Relaxed structures: Sr2ZrRuO6

In Sr2ZrRuO6 at 2 GPa, every Zr atom was replaced by Ti or Hf. Each began in the structure of Sr2ZrRuO6, and the atoms and the lattice relaxed at 2 GPa within its symmetry.

Sr2HfRuO6 (P4/mmm), at 2 GPa, spin-polarized, relaxed in PBE (VASP):
{"group": "P4/mmm", "cell": {"a": 4.035, "c": 8.089}, "sites": [["Hf", "1b", 0, 0, 0.5], ["O", "2e", 0, 0.5, 0.5], ["O", "2f", 0, 0.5, 0], ["O", "2g", 0, 0, 0.2453], ["Ru", "1a", 0, 0, 0], ["Sr", "2h", 0.5, 0.5, 0.2416]]}
